Relaxed structures: Ba2CaWO6

In Ba2CaWO6, every Ca atom was replaced by Cu or Pb. Each began in the structure of Ba2CaWO6, and the atoms and the lattice relaxed within its symmetry.

Ba2CuWO6 (I4/mmm), relaxed in r2SCAN (VASP):
{"group": "I4/mmm", "cell": {"a": 5.552, "c": 8.787}, "sites": [["Ba", "4d", 0, 0.5, 0.25], ["Cu", "2a", 0, 0, 0], ["O", "4e", 0, 0, 0.2816], ["O", "8h", 0.2467, 0.2467, 0.5], ["W", "2b", 0, 0, 0.5]]}

Ba2CuWO6 (I4/mmm), relaxed in PBEsol (GPAW):
{"group": "I4/mmm", "cell": {"a": 5.541, "c": 8.682}, "sites": [["Ba", "4d", 0, 0.5, 0.25], ["Cu", "2a", 0, 0, 0], ["O", "4e", 0, 0, 0.2793], ["O", "8h", 0.2462, 0.2462, 0.5], ["W", "2b", 0, 0, 0.5]]}

Ba2PbWO6 (I4/m), unstable to distortion according to a learned potential, relaxed in r2SCAN (VASP):
{"group": "I4/m", "cell": {"a": 6.056, "c": 8.808}, "sites": [["Ba", "4d", 0, 0.5, 0.25], ["O", "4e", 0, 0, 0.2798], ["O", "8h", 0.1542, 0.2793, 0.5], ["Pb", "2a", 0, 0, 0], ["W", "2b", 0, 0, 0.5]]}

Ba2PbWO6 (I4/m), held on the lattice of Ba2CaWO6, relaxed in r2SCAN (VASP):
{"group": "I4/m", "cell": {"a": 5.937, "c": 8.464}, "sites": [["Ba", "4d", 0, 0.5, 0.25], ["O", "4e", 0, 0, 0.2757], ["O", "8h", 0.1563, 0.7177, 0.5], ["Pb", "2a", 0, 0, 0], ["W", "2b", 0, 0, 0.5]]}
